Relaxed structures: MoSTe

Sheets with different numbers of (0001) layers were taken from layered MoSTe, stacked as in the bulk. Indices refer to the conventional cell of the ordered crystal (R3m). Each sheet stands free in vacuum, and its atoms and in-plane lattice relaxed.

A sheet of MoSTe (R3m), 3 layers, relaxed in PBE+D3(BJ) (GPAW):
9
Lattice="3.321 0 0 -1.6605 2.8761 0 0 0 28.982" pbc="T T F"
S 1.66 0.959 6.46
Mo 0 0 7.932
Te 1.66 0.959 9.843
S 0 0 12.793
Mo 0 1.917 14.266
Te 0 0 16.175
S 0 1.917 19.139
Mo 1.66 0.959 20.615
Te 0 1.917 22.529
